Relaxed structures from a DFT study of interstitial Cl in SiC (F-43m)

They can include metastable forms and reference structures, such as a clean host or a free molecule. Learned potentials proposed many of the starting structures, and made any amorphous part.

A periodic cell (C36ClSi36, charge -1), relaxed in r2SCAN:
73
Lattice="0 -4.3567 8.7134 8.7134 0 4.3567 -4.3567 8.7134 0" pbc="T T T"
Si -4.353 8.701 0.011
C 1.105 1.08 1.07
C -1.09 3.264 1.085
Si 0.007 2.173 2.135
Si -2.175 4.376 2.146
Si 2.192 0.004 2.16
Si 2.191 4.354 2.188
Si 0.01 6.544 2.161
C -1.093 1.073 3.067
C 1.141 -1.148 3.21
C 3.264 1.078 3.25
C -1.075 5.452 3.23
C 1.089 3.262 3.261
C 3.256 5.444 3.285
C 1.089 7.622 3.268
Si 0.075 -0.094 4.272
Si 4.339 -0.01 4.348
Si 2.215 2.181 4.34
Si 0.019 4.401 4.338
Si -2.157 6.506 4.349
Si 6.53 2.155 4.383
Si 4.343 4.366 4.369
Si 2.181 6.53 4.358
C 3.282 -1.125 5.441
Cl -1.093 1.096 5.437
C 1.279 1.078 5.434
C 5.41 1.072 5.437
C 3.261 3.283 5.437
C -1.078 3.467 5.439
C -3.266 5.447 5.443
C 1.111 5.459 5.445
C 5.435 5.451 5.435
C 3.268 7.599 5.433
Si 2.219 -0.017 6.532
Si 6.519 -0.02 6.49
Si 4.327 2.175 6.515
Si -2.174 4.4 6.541
Si 2.194 4.372 6.526
Si 0.013 6.525 6.538
Si 4.349 6.517 6.517
Si 0 -2.221 6.55
Si 0.088 2.262 6.612
C 1.091 -1.092 7.625
C 5.441 -1.091 7.629
C 3.265 1.088 7.624
C -3.261 3.272 7.623
C 5.388 3.325 7.563
C 3.262 5.447 7.607
C -1.081 5.463 7.64
C 1.145 3.323 7.676
C -1.08 1.099 7.813
Si 6.449 2.267 8.624
Si 2.181 -2.182 8.713
Si 6.518 -2.219 8.709
Si 4.315 -0.008 8.717
Si -2.181 2.194 8.75
Si 2.206 2.184 8.734
Si -0.002 4.375 8.729
Si 4.34 4.384 8.713
Si 0.016 0.001 8.753
C 5.425 -3.274 9.815
C 7.614 -1.282 9.813
C 3.253 -1.109 9.808
C 1.123 1.092 9.817
C 5.251 1.092 9.812
C -1.079 3.288 9.802
C 3.262 3.302 9.815
Si 4.337 -2.196 10.888
Si 4.316 2.194 10.908
Si 2.17 4.371 10.902
Si 6.455 -0.08 10.979
C 7.62 -3.287 12.013
C 5.391 -1.145 12.034

A periodic cell (C36ClSi36, charge +1), relaxed in r2SCAN:
73
Lattice="0 -4.3567 8.7134 8.7134 0 4.3567 -4.3567 8.7134 0" pbc="T T T"
Si 0.027 0.008 0.015
C 1.112 1.089 1.102
C -1.055 3.251 1.117
Si -2.157 4.417 2.124
Si 2.196 0 2.185
Si 0.029 2.168 2.202
Si 0.031 6.552 2.18
C -1.068 5.463 3.243
C 1.092 -1.084 3.263
C -1.108 1.088 3.28
C 3.275 1.092 3.271
C 1.109 3.278 3.265
C 3.31 5.472 3.251
C 1.103 7.647 3.269
Si -2.207 2.333 4.167
Si 2.184 2.186 4.345
Si 0.02 4.378 4.339
Si 4.392 4.382 4.349
Si -2.16 6.537 4.337
Si 0.001 -0.003 4.365
Si 4.358 -0.002 4.363
Si 2.195 6.556 4.355
Si 6.552 2.092 4.465
C 3.27 -1.092 5.44
C 1.084 1.083 5.423
C -1.08 3.273 5.405
C 3.265 3.294 5.409
C -3.215 5.407 5.412
C 1.1 5.464 5.428
C 5.466 5.483 5.41
C 3.277 7.641 5.444
C 5.437 1.051 5.494
Si 0.112 -2.277 6.536
Si 2.162 -0.002 6.501
Si 0.04 2.171 6.525
Si 4.333 2.206 6.495
Si -2.146 4.353 6.512
Si 2.183 4.378 6.511
Si 0.008 6.534 6.526
Si 4.365 6.556 6.518
Si 6.533 -0.016 6.555
C 5.416 3.379 7.499
C 1.135 -1.119 7.635
C 5.448 -1.087 7.642
C 3.203 1.119 7.556
C -3.266 3.292 7.595
C 1.086 3.293 7.6
C -1.072 5.442 7.614
C 3.259 5.479 7.592
C -0.892 1.037 7.79
Si 4.258 -0.004 8.608
Si 2.216 -2.199 8.726
Si 6.531 -2.189 8.719
Si -2.144 2.19 8.722
Si 2.159 2.212 8.691
Si 0.008 4.369 8.704
Si 4.344 4.407 8.667
Si 0.141 -0.034 8.825
C 5.069 1.428 9.412
C 5.426 -3.239 9.801
C 7.734 -1.22 9.807
C 3.293 -1.073 9.813
C -1.065 3.281 9.802
C 3.176 3.393 9.755
C 1.167 1.108 9.854
Cl 6.23 1.102 10.562
Si 4.197 2.344 10.845
Si 4.366 -2.181 10.897
Si 2.223 0.014 10.915
Si 2.141 4.416 10.89
Si 6.956 -0.524 11.299
C 7.643 -3.267 11.997
C 5.465 -1.207 12.088

A periodic cell (C36ClSi36, atomic moments summing to 0.3 μB), relaxed in r2SCAN:
73
Lattice="0 -4.3567 8.7134 8.7134 0 4.3567 -4.3567 8.7134 0" pbc="T T T"
Si -4.334 8.709 0.012
C 1.11 1.087 1.1
C -1.054 3.25 1.136
Si -2.159 4.412 2.126
Si 2.197 0 2.187
Si 0.025 2.17 2.206
Si 0.027 6.551 2.176
C -1.075 5.466 3.245
C 3.307 5.477 3.249
C 1.094 -1.083 3.261
C -1.109 1.086 3.28
C 3.273 1.094 3.271
C 1.113 3.28 3.262
C 1.097 7.643 3.267
Si 2.184 2.189 4.345
Si 0.017 4.377 4.335
Si 4.393 4.377 4.34
Si -2.166 6.54 4.342
Si -0.007 -0.009 4.365
Si 4.362 0.002 4.36
Si 6.573 2.114 4.436
Si 2.194 6.559 4.353
C 3.271 -1.089 5.436
C 1.08 1.086 5.421
C -1.083 3.278 5.401
C 3.263 3.296 5.411
C -3.228 5.419 5.424
C 1.099 5.462 5.428
C 5.466 5.484 5.408
C 5.447 1.063 5.481
C 3.276 7.635 5.451
Si 2.161 -0.003 6.501
Si 0.034 2.18 6.529
Si 4.34 2.209 6.492
Si -2.152 4.354 6.511
Si 2.186 4.377 6.514
Si 0.006 6.535 6.526
Si 4.366 6.554 6.522
Si 0.082 -2.253 6.556
Si 6.532 -0.012 6.552
C 3.207 1.12 7.549
C 5.415 3.379 7.507
C 1.157 -1.121 7.635
C 5.441 -1.086 7.636
C -3.263 3.29 7.597
C 1.092 3.296 7.599
C -1.071 5.436 7.613
C 3.257 5.479 7.593
C -0.892 1.076 7.788
Si 6.504 2.327 8.532
Si 4.255 -0.004 8.607
Si 2.22 -2.198 8.723
Si 6.533 -2.178 8.718
Si -2.137 2.196 8.717
Si 2.16 2.21 8.686
Si 0.011 4.367 8.706
Si 4.341 4.409 8.673
Si 0.119 -0.048 8.8
C 5.072 1.42 9.415
C 5.428 -3.237 9.803
C 7.724 -1.211 9.789
C 3.289 -1.073 9.812
C 1.157 1.103 9.842
C -1.066 3.286 9.806
C 3.177 3.386 9.752
Cl 6.233 1.062 10.57
Si 4.206 2.342 10.844
Si 4.368 -2.171 10.904
Si 2.22 0.018 10.909
Si 2.143 4.408 10.89
Si 7.027 -0.565 11.368
C 7.643 -3.302 11.995
C 5.449 -1.198 12.079

A periodic cell (C72ClSi72, charge +1), relaxed in r2SCAN:
145
Lattice="-8.7134 -6.535 6.535 -8.7134 -6.535 -6.535 8.7134 -6.535 6.535" pbc="T T T"
Si -6.535 -6.525 -4.352
C -5.457 -9.785 -3.266
C -7.629 -7.617 -3.272
C -5.442 -5.44 -3.266
Si -4.38 -10.869 -2.171
Si -10.87 -8.743 -2.192
Si -6.542 -8.7 -2.179
Si -4.351 -6.527 -2.179
C -5.454 -11.974 -1.082
C -11.994 -9.808 -1.113
C -7.627 -9.798 -1.091
C -3.281 -9.793 -1.082
C -9.811 -7.62 -1.115
C -5.45 -7.609 -1.094
C -3.258 -5.441 -1.094
Si -6.54 -6.469 -0.06
Si -13.071 -13.064 0.001
Si -4.365 -13.066 0.005
Si -0.001 -13.051 0.003
Si -10.921 -10.893 -0.035
Si -6.545 -10.886 0
Si -2.192 -10.882 0.008
Si -8.734 -8.694 -0.042
Si -4.362 -8.7 0.002
Si -0.004 -8.724 0.011
Si -2.175 -6.532 -0.002
Si -4.348 -4.352 -0.008
Si -2.172 -2.172 -0.001
C -9.868 -9.779 1.022
C -7.668 -7.507 0.974
C -9.794 -14.154 1.094
C -14.155 -14.149 1.096
C -11.976 -11.981 1.089
C -7.619 -11.975 1.105
C -3.283 -11.974 1.096
C 1.089 -11.973 1.094
C -5.478 -9.791 1.104
C -1.1 -9.801 1.094
C 1.083 -7.676 1.143
C -3.27 -7.617 1.089
C -5.445 -5.432 1.074
C -1.077 -5.444 1.078
C -3.255 -3.271 1.078
C 1.099 -3.273 1.086
C -1.081 -1.085 1.082
Si -6.579 -8.55 1.993
Si -8.816 -10.901 2.073
Si -13.064 -15.238 2.192
Si -10.888 -13.072 2.18
Si -6.535 -13.097 2.188
Si -2.173 -13.071 2.168
Si -13.062 -10.895 2.182
Si -4.363 -10.888 2.198
Si -0.004 -10.885 2.179
Si -10.926 -8.695 2.159
Si -2.184 -8.708 2.178
Si 2.186 -8.738 2.209
Si -4.355 -6.516 2.17
Si -0.001 -6.539 2.187
Si -2.168 -4.36 2.171
Si 2.184 -4.359 2.188
Si 0.004 -2.178 2.174
C -8.008 -9.465 2.884
C -3.22 -14.213 3.245
C -5.462 -7.607 3.244
C -9.916 -7.504 3.227
C -9.786 -16.329 3.293
C -11.975 -14.15 3.275
C -7.62 -14.17 3.273
C -5.344 -12.115 3.28
C -9.784 -11.975 3.273
C -1.097 -11.976 3.257
C -11.976 -9.798 3.268
C -3.272 -9.806 3.273
C 1.085 -9.804 3.274
C -1.097 -7.621 3.268
C 3.276 -7.633 3.283
C 1.096 -5.452 3.268
C -3.263 -5.441 3.262
C -1.069 -3.284 3.26
Cl -6.851 -9.771 4.039
Si -0.006 -13.057 4.342
Si -10.888 -10.887 4.35
Si 2.18 -10.876 4.346
Si -8.896 -8.55 4.316
Si -6.542 -6.516 4.346
Si -4.365 -4.359 4.343
Si -8.709 -17.42 4.37
Si -6.532 -15.261 4.358
Si -10.894 -15.244 4.367
Si -4.252 -13.178 4.364
Si -8.703 -13.096 4.359
Si -2.174 -10.893 4.358
Si -4.327 -8.718 4.371
Si -0.003 -8.707 4.354
Si 4.364 -8.712 4.368
Si -2.177 -6.53 4.356
Si 2.183 -6.537 4.361
Si 0.009 -4.365 4.355
Si -6.122 -11.419 4.768
C 1.078 -11.943 5.408
C -9.783 -9.793 5.416
C -1.098 -9.79 5.44
C 3.273 -9.801 5.444
C -7.644 -7.607 5.428
C 1.09 -7.623 5.445
C -5.447 -5.444 5.444
C -1.085 -5.447 5.446
C -9.814 -18.499 5.455
C -7.617 -16.337 5.458
C -9.801 -14.161 5.452
C -5.432 -14.181 5.459
C -7.608 -12.114 5.548
C -3.24 -12.006 5.457
C -3.264 -7.614 5.453
C 5.446 -7.613 5.453
C -5.268 -9.859 5.623
Si -6.529 -17.427 6.542
Si -4.347 -15.267 6.542
Si -2.161 -13.08 6.539
Si -8.69 -10.89 6.532
Si -0.007 -10.874 6.52
Si -2.169 -8.705 6.544
Si 2.179 -8.715 6.529
Si 0.004 -6.539 6.535
Si -6.523 -13.174 6.641
Si -6.519 -8.719 6.565
Si -4.233 -10.929 6.658
C -5.438 -16.344 7.634
C -3.28 -14.151 7.616
C -1.103 -11.949 7.612
C 1.084 -9.797 7.617
C 3.265 -7.629 7.621
C -5.43 -12.005 7.657
C -3.21 -9.786 7.688
Si -4.35 -13.078 8.742
Si -0.025 -13.015 8.687
Si 2.173 -10.885 8.7
Si 0.002 -8.716 8.716
Si 4.362 -8.727 8.699
Si -2.155 -10.876 8.751
C 1.081 -11.967 9.795
C -3.297 -11.94 9.813
C 3.264 -9.804 9.791
Si -2.232 -13.006 10.902

A periodic cell (C72ClSi72, atomic moments summing to 0.3 μB), relaxed in r2SCAN:
145
Lattice="-8.7134 -6.535 6.535 -8.7134 -6.535 -6.535 8.7134 -6.535 6.535" pbc="T T T"
Si -6.534 -6.525 -4.349
C -5.456 -9.785 -3.265
C -7.629 -7.618 -3.27
C -5.442 -5.441 -3.262
Si -4.379 -10.872 -2.171
Si -10.873 -8.742 -2.192
Si -6.541 -8.701 -2.179
Si -4.35 -6.528 -2.177
C -5.453 -11.976 -1.082
C -11.99 -9.813 -1.113
C -7.625 -9.799 -1.09
C -3.282 -9.796 -1.081
C -9.809 -7.624 -1.113
C -5.449 -7.61 -1.093
C -3.256 -5.442 -1.092
Si -6.541 -6.473 -0.056
Si -13.07 -13.067 0.003
Si -4.365 -13.068 0.008
Si -0.001 -13.054 0.003
Si -10.919 -10.895 -0.035
Si -6.545 -10.888 0.003
Si -2.191 -10.884 0.01
Si -8.734 -8.698 -0.039
Si -4.363 -8.703 0.004
Si -0.002 -8.722 0.011
Si -2.171 -6.534 -0.001
Si -4.347 -4.353 -0.007
Si -2.17 -2.173 -0.002
C -9.868 -9.782 1.023
C -7.666 -7.513 0.98
C -9.794 -14.156 1.096
C -14.156 -14.143 1.104
C -11.976 -11.982 1.09
C -7.622 -11.978 1.101
C -3.28 -11.976 1.094
C 1.09 -11.974 1.095
C -5.477 -9.791 1.104
C -1.1 -9.801 1.095
C 1.089 -7.672 1.136
C -3.27 -7.618 1.089
C -5.445 -5.434 1.074
C -1.078 -5.444 1.083
C -3.255 -3.271 1.079
C 1.101 -3.272 1.083
C -1.082 -1.087 1.084
Si -6.581 -8.561 2.007
Si -8.815 -10.904 2.075
Si -8.71 -15.25 2.184
Si -13.063 -15.239 2.19
Si -10.887 -13.074 2.181
Si -6.53 -13.091 2.191
Si -2.177 -13.073 2.172
Si -13.062 -10.896 2.185
Si -4.369 -10.896 2.201
Si -0.005 -10.886 2.179
Si -10.925 -8.696 2.159
Si -2.186 -8.711 2.181
Si 2.186 -8.736 2.205
Si -4.355 -6.52 2.171
Si 0.003 -6.541 2.183
Si -2.167 -4.361 2.172
Si 2.186 -4.361 2.188
Si 0.006 -2.18 2.172
C -8.002 -9.479 2.89
C -5.461 -7.608 3.244
C -9.911 -7.511 3.229
C -9.788 -16.331 3.291
C -11.975 -14.153 3.276
C -7.619 -14.171 3.275
C -3.226 -14.209 3.253
C -5.35 -12.11 3.259
C -9.787 -11.978 3.269
C -1.096 -11.977 3.256
C -11.975 -9.799 3.269
C -3.275 -9.806 3.276
C 1.085 -9.805 3.274
C -1.095 -7.622 3.266
C 3.275 -7.636 3.283
C 1.095 -5.453 3.27
C -3.263 -5.442 3.263
C -1.069 -3.283 3.26
Cl -6.841 -9.809 4.051
Si -0.009 -13.059 4.343
Si 2.179 -10.878 4.348
Si -8.883 -8.56 4.314
Si -6.542 -6.52 4.347
Si -4.365 -4.359 4.344
Si -8.711 -17.421 4.371
Si -6.53 -15.269 4.361
Si -10.892 -15.247 4.369
Si -4.274 -13.162 4.376
Si -8.701 -13.089 4.365
Si -10.884 -10.889 4.35
Si -2.174 -10.896 4.36
Si -4.33 -8.712 4.379
Si -0.003 -8.708 4.354
Si 4.363 -8.714 4.367
Si -2.173 -6.53 4.356
Si 2.183 -6.539 4.36
Si 0.009 -4.364 4.355
Si -6.061 -11.461 4.828
C 1.078 -11.945 5.411
C -9.783 -9.792 5.417
C -1.097 -9.789 5.44
C 3.273 -9.804 5.445
C -7.644 -7.606 5.429
C 1.091 -7.625 5.445
C -5.446 -5.445 5.445
C -1.082 -5.447 5.445
C -9.813 -18.501 5.456
C -7.621 -16.342 5.458
C -9.803 -14.166 5.451
C -5.432 -14.209 5.458
C -7.628 -12.11 5.544
C -3.226 -12.005 5.456
C -3.257 -7.608 5.453
C 5.445 -7.615 5.453
C -5.261 -9.818 5.63
Si -6.529 -17.426 6.542
Si -4.35 -15.276 6.539
Si -2.16 -13.078 6.538
Si -8.689 -10.898 6.526
Si -0.009 -10.875 6.521
Si -2.171 -8.706 6.546
Si 2.18 -8.717 6.531
Si 0.005 -6.541 6.535
Si -6.51 -13.158 6.619
Si -4.25 -10.937 6.642
Si -6.511 -8.712 6.562
C -5.438 -16.349 7.639
C -3.282 -14.153 7.615
C -1.101 -11.951 7.616
C 1.083 -9.799 7.617
C 3.264 -7.633 7.62
C -5.431 -12.005 7.672
C -3.214 -9.789 7.684
Si -4.352 -13.077 8.742
Si -0.024 -13.019 8.69
Si -2.159 -10.876 8.748
Si 2.174 -10.887 8.7
Si 4.362 -8.725 8.702
C 1.082 -11.969 9.796
C -3.294 -11.943 9.815
C 3.264 -9.808 9.788
Si -2.229 -13.011 10.902

A periodic cell (C36ClSi36, net moment 1 μB), relaxed in HSE06:
73
Lattice="0 -4.3567 8.7134 8.7134 0 4.3567 -4.3567 8.7134 0" pbc="T T T"
C 1.108 1.087 1.099
C -1.056 3.249 1.128
Si -2.155 4.415 2.12
Si 2.195 0 2.186
Si 0.024 2.171 2.205
Si 0.027 6.556 2.177
C -1.071 5.465 3.243
C 3.311 5.477 3.249
C 1.094 -1.083 3.261
C -1.11 1.088 3.281
C 3.272 1.093 3.271
C 1.11 3.28 3.263
C 1.098 7.645 3.269
Si -2.21 2.335 4.167
Si 2.182 2.188 4.345
Si 0.015 4.375 4.336
Si 4.395 4.376 4.34
Si -2.164 6.539 4.338
Si -0.008 -0.01 4.365
Si 4.357 -0.001 4.361
Si 6.565 2.1 4.449
Si 2.196 6.558 4.352
C 3.269 -1.093 5.438
C 1.079 1.083 5.422
C -1.083 3.271 5.401
C 3.264 3.295 5.408
C -3.218 5.408 5.414
C 1.099 5.462 5.427
C 5.467 5.487 5.405
C 3.277 7.637 5.449
C 5.439 1.052 5.491
Si 0.097 -2.267 6.549
Si 2.159 -0.005 6.502
Si 0.031 2.175 6.53
Si 4.335 2.206 6.493
Si -2.147 4.349 6.511
Si 2.186 4.375 6.513
Si 0.007 6.536 6.528
Si 4.366 6.556 6.52
Si 6.533 -0.017 6.556
C 5.413 3.383 7.496
C 1.149 -1.121 7.635
C 5.442 -1.088 7.641
C 3.203 1.119 7.551
C -3.264 3.289 7.592
C 1.09 3.295 7.597
C -1.072 5.438 7.613
C 3.257 5.48 7.591
C -0.89 1.068 7.792
Si 4.253 -0.002 8.606
Si 2.218 -2.195 8.723
Si 6.535 -2.179 8.722
Si -2.136 2.196 8.71
Si 2.16 2.213 8.687
Si -4.334 4.353 8.721
Si 0.01 4.367 8.705
Si 4.342 4.407 8.668
Si 0.13 -0.045 8.814
C 5.075 1.426 9.419
C 3.173 3.395 9.749
C 5.425 -3.237 9.803
C 7.731 -1.217 9.795
C 3.289 -1.071 9.812
C -1.068 3.286 9.804
C 1.164 1.11 9.851
Cl 6.235 1.087 10.573
Si 4.197 2.351 10.843
Si 4.367 -2.17 10.904
Si 2.222 0.016 10.913
Si 2.141 4.412 10.895
Si 7.024 -0.563 11.366
C 7.643 -3.292 11.996
C 5.454 -1.205 12.084

A periodic cell (C36ClSi36, net moment 1 μB), relaxed in DD-RSH-CAM:
73
Lattice="0 -4.3567 8.7134 8.7134 0 4.3567 -4.3567 8.7134 0" pbc="T T T"
C 1.108 1.088 1.099
C -1.057 3.249 1.126
Si -2.155 4.415 2.121
Si 2.195 0 2.186
Si 0.024 2.172 2.205
Si 0.027 6.556 2.177
C -1.071 5.465 3.243
C 3.311 5.476 3.249
C 1.093 -1.083 3.262
C -1.11 1.088 3.281
C 3.272 1.093 3.27
C 1.11 3.28 3.263
C 1.098 7.645 3.269
Si -2.21 2.335 4.167
Si 2.182 2.188 4.344
Si 0.015 4.375 4.336
Si 4.395 4.376 4.34
Si -2.163 6.539 4.338
Si -0.008 -0.009 4.364
Si 4.357 -0.001 4.361
Si 6.563 2.099 4.449
Si 2.196 6.559 4.352
C 3.269 -1.093 5.438
C 1.08 1.083 5.422
C -1.082 3.27 5.401
C 3.264 3.294 5.409
C -3.218 5.407 5.414
C 1.099 5.462 5.427
C 5.467 5.487 5.405
C 3.277 7.637 5.448
C 5.439 1.051 5.491
Si 0.098 -2.267 6.548
Si 2.16 -0.005 6.502
Si 0.031 2.175 6.53
Si 4.335 2.206 6.494
Si -2.147 4.349 6.511
Si 2.186 4.375 6.514
Si 0.007 6.536 6.528
Si 4.366 6.556 6.52
Si 6.534 -0.017 6.556
C 5.413 3.382 7.496
C 1.147 -1.12 7.634
C 5.443 -1.088 7.641
C 3.204 1.119 7.552
C -3.264 3.289 7.592
C 1.09 3.295 7.598
C -1.073 5.438 7.613
C 3.257 5.48 7.591
C -0.89 1.067 7.792
Si 4.254 -0.003 8.607
Si 2.218 -2.194 8.723
Si 6.535 -2.18 8.722
Si -2.137 2.196 8.71
Si 2.16 2.213 8.688
Si -4.334 4.354 8.72
Si 0.009 4.367 8.705
Si 4.342 4.407 8.668
Si 0.131 -0.044 8.814
C 5.076 1.425 9.419
C 3.173 3.395 9.75
C 5.425 -3.237 9.803
C 7.731 -1.217 9.795
C 3.289 -1.071 9.812
C -1.068 3.285 9.804
C 1.165 1.11 9.852
Cl 6.236 1.09 10.574
Si 4.197 2.351 10.844
Si 4.366 -2.17 10.904
Si 2.222 0.016 10.913
Si 2.142 4.412 10.894
Si 7.019 -0.559 11.36
C 7.643 -3.29 11.995
C 5.454 -1.205 12.084

A periodic cell (C36ClSi36, charge +1), relaxed in HSE06:
73
Lattice="0 -4.3567 8.7134 8.7134 0 4.3567 -4.3567 8.7134 0" pbc="T T T"
C 1.112 1.087 1.101
C -1.054 3.249 1.117
Si -2.155 4.42 2.118
Si 2.196 -0.001 2.185
Si 0.029 2.167 2.203
Si 0.03 6.553 2.179
C -1.069 5.463 3.243
C 3.313 5.473 3.249
C 1.091 -1.084 3.264
C -1.109 1.087 3.282
C 3.274 1.092 3.271
C 1.109 3.278 3.265
C 1.103 7.647 3.27
Si -2.207 2.341 4.158
Si 2.183 2.185 4.345
Si 0.018 4.377 4.339
Si 4.395 4.381 4.348
Si -2.16 6.537 4.337
Si 0 -0.004 4.366
Si 4.357 -0.003 4.364
Si 2.196 6.555 4.354
Si 6.555 2.086 4.469
C 3.269 -1.093 5.441
C 1.084 1.081 5.423
C -1.081 3.268 5.403
C 3.265 3.294 5.407
C -3.214 5.404 5.41
C 1.1 5.463 5.428
C 5.466 5.487 5.407
C 3.278 7.641 5.444
C 5.435 1.048 5.497
Si 0.117 -2.282 6.539
Si 2.161 -0.003 6.502
Si 0.036 2.166 6.525
Si 4.332 2.205 6.494
Si -2.144 4.35 6.511
Si 2.183 4.375 6.511
Si 0.009 6.534 6.528
Si 4.365 6.555 6.518
Si 6.534 -0.018 6.557
C 5.413 3.385 7.491
C 1.136 -1.121 7.636
C 5.448 -1.087 7.645
C 3.203 1.119 7.556
C -3.266 3.29 7.592
C 1.083 3.29 7.598
C -1.073 5.441 7.613
C 3.257 5.48 7.59
C -0.895 1.029 7.788
Si 4.258 0 8.61
Si 0.027 -4.351 8.726
Si 2.217 -2.199 8.727
Si 6.532 -2.19 8.721
Si -2.142 2.189 8.715
Si 2.159 2.212 8.689
Si 0.007 4.368 8.703
Si 4.343 4.407 8.665
Si 0.144 -0.037 8.828
C 5.077 1.434 9.419
C 5.423 -3.237 9.801
C 7.736 -1.223 9.813
C 3.293 -1.071 9.814
C -1.067 3.28 9.799
C 3.169 3.4 9.752
C 1.169 1.11 9.855
Cl 6.232 1.125 10.567
Si 4.188 2.354 10.844
Si 4.365 -2.18 10.9
Si 2.223 0.015 10.917
Si 2.138 4.421 10.893
Si 6.962 -0.527 11.304
C 7.644 -3.268 11.998
C 5.471 -1.211 12.091

A periodic cell (C36ClSi36, atomic moments summing to 0.3 μB), relaxed in HSE06:
73
Lattice="0 -4.3567 8.7134 8.7134 0 4.3567 -4.3567 8.7134 0" pbc="T T T"
C 1.108 1.087 1.099
C -1.056 3.249 1.128
Si -2.155 4.414 2.12
Si 2.195 0 2.186
Si 0.024 2.171 2.205
Si 0.028 6.556 2.177
C -1.071 5.465 3.243
C 3.311 5.477 3.249
C 1.094 -1.083 3.261
C -1.11 1.088 3.281
C 3.272 1.093 3.27
C 1.11 3.279 3.263
C 1.098 7.645 3.269
Si 2.182 2.188 4.345
Si 0.014 4.375 4.336
Si 4.395 4.376 4.34
Si -2.164 6.539 4.338
Si -0.008 -0.01 4.365
Si 4.357 -0.001 4.361
Si 6.565 2.1 4.448
Si 2.196 6.558 4.352
C 3.269 -1.093 5.438
C 1.08 1.083 5.422
C -1.083 3.27 5.401
C 3.263 3.295 5.408
C -3.218 5.408 5.415
C 1.099 5.462 5.427
C 5.467 5.487 5.405
C 3.277 7.637 5.448
C 5.439 1.052 5.491
Si 0.096 -2.266 6.549
Si 2.16 -0.005 6.502
Si 0.031 2.175 6.531
Si 4.335 2.206 6.493
Si -2.147 4.349 6.511
Si 2.186 4.375 6.513
Si 0.007 6.536 6.528
Si 4.366 6.556 6.52
Si 6.533 -0.017 6.556
C 5.413 3.382 7.496
C 1.149 -1.12 7.635
C 5.442 -1.088 7.641
C 3.203 1.119 7.552
C -3.263 3.288 7.592
C 1.09 3.295 7.598
C -1.073 5.438 7.613
C 3.257 5.48 7.591
C -0.89 1.068 7.792
Si 6.503 2.335 8.524
Si 4.254 -0.001 8.607
Si 2.218 -2.195 8.723
Si 6.535 -2.179 8.721
Si -2.136 2.196 8.71
Si 2.16 2.213 8.688
Si -4.334 4.353 8.72
Si 0.01 4.367 8.705
Si 4.342 4.408 8.668
Si 0.13 -0.045 8.813
C 5.078 1.424 9.421
C 3.173 3.395 9.749
C 5.426 -3.237 9.803
C 7.73 -1.216 9.795
C 3.289 -1.071 9.812
C -1.068 3.286 9.804
C 1.164 1.11 9.851
Cl 6.235 1.088 10.573
Si 4.197 2.351 10.843
Si 4.366 -2.17 10.904
Si 2.222 0.016 10.913
Si 2.142 4.412 10.894
Si 7.023 -0.561 11.364
C 7.643 -3.292 11.995
C 5.454 -1.204 12.084

A periodic cell (C36ClSi36, charge -1), relaxed in HSE06:
73
Lattice="0 -4.3567 8.7134 8.7134 0 4.3567 -4.3567 8.7134 0" pbc="T T T"
Si -4.353 8.701 0.011
C 1.105 1.08 1.07
C -1.09 3.264 1.085
Si 0.007 2.173 2.135
Si -2.175 4.376 2.146
Si 2.192 0.004 2.16
Si 2.191 4.354 2.188
Si 0.01 6.544 2.161
C -1.093 1.073 3.067
C 1.141 -1.148 3.21
C 3.264 1.078 3.25
C -1.075 5.452 3.23
C 1.089 3.262 3.261
C 3.256 5.444 3.285
C 1.089 7.622 3.268
Si 0.075 -0.094 4.272
Si 4.339 -0.01 4.348
Si 2.215 2.181 4.34
Si 0.019 4.401 4.338
Si -2.157 6.506 4.349
Si 6.53 2.155 4.383
Si 4.343 4.366 4.369
Si 2.181 6.53 4.358
C 3.282 -1.125 5.441
Cl -1.093 1.096 5.437
C 1.279 1.078 5.434
C 5.41 1.072 5.437
C 3.261 3.283 5.437
C -1.078 3.467 5.439
C -3.266 5.447 5.443
C 1.111 5.459 5.445
C 5.435 5.451 5.435
C 3.268 7.599 5.433
Si 2.219 -0.017 6.532
Si 6.519 -0.02 6.49
Si 4.327 2.175 6.515
Si -2.174 4.4 6.541
Si 2.194 4.372 6.526
Si 0.013 6.525 6.538
Si 4.349 6.517 6.517
Si 0 -2.221 6.55
Si 0.088 2.262 6.612
C 1.091 -1.092 7.625
C 5.441 -1.091 7.629
C 3.265 1.088 7.624
C -3.261 3.272 7.623
C 5.388 3.325 7.563
C 3.262 5.447 7.607
C -1.081 5.463 7.64
C 1.145 3.323 7.676
C -1.08 1.099 7.813
Si 6.449 2.267 8.624
Si 2.181 -2.182 8.713
Si 6.518 -2.219 8.709
Si 4.315 -0.008 8.717
Si -2.181 2.194 8.75
Si 2.206 2.184 8.734
Si -0.002 4.375 8.729
Si 4.34 4.384 8.713
Si 0.016 0.001 8.753
C 5.425 -3.274 9.815
C 7.614 -1.282 9.813
C 3.253 -1.109 9.808
C 1.123 1.092 9.817
C 5.251 1.092 9.812
C -1.079 3.288 9.802
C 3.262 3.302 9.815
Si 4.337 -2.196 10.888
Si 4.316 2.194 10.908
Si 2.17 4.371 10.902
Si 6.455 -0.08 10.979
C 7.62 -3.287 12.013
C 5.391 -1.145 12.034
